Relaxed structures: Fe3Co2

One point defect at a time was put into Fe3Co2: Fe vacancy (next to 4 Co and 4 Fe); Co-on-Fe antisite (next to 8 Co); Fe-on-Co antisite. The perfect cell has 25 atoms. Its lattice was held, and the atoms relaxed.

Fe3Co2 (I4/mmm), spin-polarized, relaxed in r2SCAN:
{"group": "I4/mmm", "cell": {"a": 2.835, "c": 14.297}, "sites": [["Co", "4e", 0, 0, 0.4009], ["Fe", "2a", 0, 0, 0], ["Fe", "4e", 0, 0, 0.1977]]}

A neutral Fe vacancy (next to 4 Co and 4 Fe) in Fe3Co2 (I4/mmm), 25-atom cell, spin-polarized, relaxed in r2SCAN:
{"group": "I4", "cell": {"a": 6.34, "c": 14.297}, "sites": [["Co", "2a", 0, 0, 0.6032], ["Co", "2a", 0, 0, 0.7994], ["Co", "8c", 0.1002, 0.3008, 0.0999], ["Co", "8c", 0.1006, 0.2975, 0.3004], ["Fe", "2a", 0, 0, 0.0026], ["Fe", "2a", 0, 0, 0.2012], ["Fe", "8c", 0.0966, 0.301, 0.897], ["Fe", "8c", 0.0971, 0.2907, 0.5002], ["Fe", "8c", 0.0995, 0.3024, 0.7011]]}

A neutral Fe vacancy (next to 4 Co and 4 Fe) in Fe3Co2 (I4/mmm), 25-atom cell, spin-polarized, relaxed in PBEsol:
{"group": "I4", "cell": {"a": 6.256, "c": 14.081}, "sites": [["Co", "2a", 0, 0, 0.6032], ["Co", "2a", 0, 0, 0.7997], ["Co", "8c", 0.0995, 0.301, 0.0994], ["Co", "8c", 0.1006, 0.2954, 0.301], ["Fe", "2a", 0, 0, 0.0006], ["Fe", "2a", 0, 0, 0.2002], ["Fe", "8c", 0.0973, 0.3013, 0.8989], ["Fe", "8c", 0.0977, 0.2908, 0.4984], ["Fe", "8c", 0.0984, 0.3025, 0.7015]]}

A neutral Co-on-Fe antisite (next to 8 Co) in Fe3Co2 (I4/mmm), 25-atom cell, spin-polarized, relaxed in r2SCAN:
{"group": "I4/m", "cell": {"a": 6.34, "c": 14.297}, "sites": [["Co", "2a", 0, 0, 0], ["Co", "4e", 0, 0, 0.4009], ["Co", "16i", 0.0999, 0.299, 0.0988], ["Fe", "4e", 0, 0, 0.1978], ["Fe", "8h", 0.0995, 0.3, 0.5], ["Fe", "16i", 0.0997, 0.2999, 0.3023]]}

A neutral Co-on-Fe antisite (next to 8 Co) in Fe3Co2 (I4/mmm), 25-atom cell, spin-polarized, relaxed in PBEsol:
{"group": "I4/m", "cell": {"a": 6.256, "c": 14.081}, "sites": [["Co", "2a", 0, 0, 0], ["Co", "4e", 0, 0, 0.4007], ["Co", "16i", 0.1005, 0.3022, 0.0999], ["Fe", "4e", 0, 0, 0.1975], ["Fe", "8h", 0.1042, 0.301, 0.5], ["Fe", "16i", 0.1001, 0.2994, 0.3007]]}

A neutral Fe-on-Co antisite in Fe3Co2 (I4/mmm), 25-atom cell, spin-polarized, relaxed in r2SCAN:
{"group": "I4", "cell": {"a": 6.34, "c": 14.297}, "sites": [["Co", "2a", 0, 0, 0.7992], ["Co", "8c", 0.0999, 0.2997, 0.1009], ["Co", "8c", 0.1, 0.2998, 0.2993], ["Fe", "2a", 0, 0, 0.0024], ["Fe", "2a", 0, 0, 0.2001], ["Fe", "2a", 0, 0, 0.3982], ["Fe", "2a", 0, 0, 0.6], ["Fe", "8c", 0.0996, 0.2999, 0.8976], ["Fe", "8c", 0.1, 0.3004, 0.7002], ["Fe", "8c", 0.1006, 0.3014, 0.5021]]}

A neutral Fe-on-Co antisite in Fe3Co2 (I4/mmm), 25-atom cell, spin-polarized, relaxed in PBEsol:
{"group": "I4", "cell": {"a": 6.256, "c": 14.081}, "sites": [["Co", "2a", 0, 0, 0.7996], ["Co", "8c", 0.0997, 0.2999, 0.1006], ["Co", "8c", 0.0999, 0.2999, 0.2995], ["Fe", "2a", 0, 0, 0.0009], ["Fe", "2a", 0, 0, 0.2001], ["Fe", "2a", 0, 0, 0.3993], ["Fe", "2a", 0, 0, 0.6], ["Fe", "8c", 0.0998, 0.3, 0.8992], ["Fe", "8c", 0.1, 0.3, 0.7], ["Fe", "8c", 0.1003, 0.3006, 0.5007]]}
